Computed properties of ZrSi2CGe2 (Imm2)

This crystal was derived from SnSi2CGe2 (Imm2; itself made from SiGe by substitution) by replacing Sn by Zr.

How was it computed?
PBEsol: plane-wave DFT (VASP), gave the structure

Computing times, on virtual CPUs of a shared server
Method | k-points | One run
PBEsol (VASP) | 11×11×11 | 3.5 min on 2 CPUs
r2SCAN (VASP) | 11×11×11 | 5.1 min on 6 CPUs
One run is the wall time to compute the 6-atom cell from scratch, at fixed geometry with those k-points, plus any analysis of its bands, orbitals and charges, which differs between methods.

The cell's proportions changed by 27% as it relaxed. The density of states is a broadened average over interpolated bands, and can be 20% or more from the value at the Fermi level itself. The formation energy's elemental references include diamond-cubic C.

Where are the atoms?
The crystal is orthorhombic (Imm2). Its primitive cell in fractional coordinates:
a, b, c = 3.149, 3.872, 9.424 Å; α, β, γ = 101.85°, 80.38°, 90°
C 0.2397 0.2603 0.5207
Si 0.0006 0.9994 0.9988
Si 0.687 0.313 0.6261
Ge 0.9244 0.5756 0.1513
Ge 0.6035 0.8965 0.793
Zr 0.2949 0.7051 0.4101

What does the calculation predict?
Formation energy (eV/atom): PBEsol gives 0.093
Volume per atom (Å³): PBEsol gives 18.46
Density of states at E_F (states/eV per atom): PBEsol gives 0.33

It has no band gap in PBEsol. With 14×14×14 k-points in place of 11×11×11, PBEsol gives a density of states at E_F of 0.38 states/eV per atom. The machine-learned potential MACE-MPA-0 has no result, as it relaxes the crystal to another structure.

What is known of its stability?
At 0 K, local-orbital PBE in the program CP2K finds no imaginary vibration at the zone centre. In PBEsol it is unstable against its elements.